Crystal record: Sc3InAl2As6 (P4mm)

This crystal was derived from Sc3InAl2N6 (P4mm; itself made from ScN by substitution) by replacing N by As.

How was it computed?
We optimised the atoms and lattice with plane-wave PBE, keeping the symmetry. We then ran r2SCAN+SOC on the result. For comparison we relaxed it with the machine-learned potential PET-OMat-S.

Computing times, on virtual CPUs of a shared Intel Xeon (Granite Rapids) server
Method | k-points | One run
PBE | 8×8×2 | 2 min on 1 CPU
r2SCAN+SOC | 8×8×2 | 12 min on 2 CPUs
PET-OMat-S | n/a | under 1 s on 1 CPU
One run is the wall time to compute the 12-atom cell from scratch, at fixed geometry with those k-points, plus any analysis of its bands, orbitals and charges, which differs between methods.

The density of states is a broadened average over interpolated bands, and can be 20% or more from the value at the Fermi level itself.

What does the calculation predict?
Property | Method and value
Formation energy (eV/atom) | PBE gives −0.690, PET-OMat-S gives −0.674
Volume per atom (Å³) | PBE gives 20.64, PET-OMat-S gives 20.78
Density of states within 0.4 eV of E_F (states/eV per atom) | PBE gives 0.28, r2SCAN+SOC gives 0.21

It has no band gap in PBE, and the states at the Fermi level are mainly As p and Sc d.

What is known of its stability?
At 0 K, PET-OMat-S finds a vibration that is very soft or unstable.

Where are the atoms?
The crystal is tetragonal (P4mm). Its primitive cell in extended XYZ format, in Å:
12
Lattice="-3.8607 0 0 0 3.8607 0 0 0 -16.6158" pbc="T T T"
As 0 0 -13.808
As -1.93 1.93 -11.153
As 0 0 -8.458
As -1.93 1.93 -5.369
As 0 0 -2.739
As -1.93 1.93 -0.044
Al 0 0 -11.141
Al -1.93 1.93 -2.683
Sc 0 0 -16.592
Sc -1.93 1.93 -13.918
Sc 0 0 -5.515
In -1.93 1.93 -8.275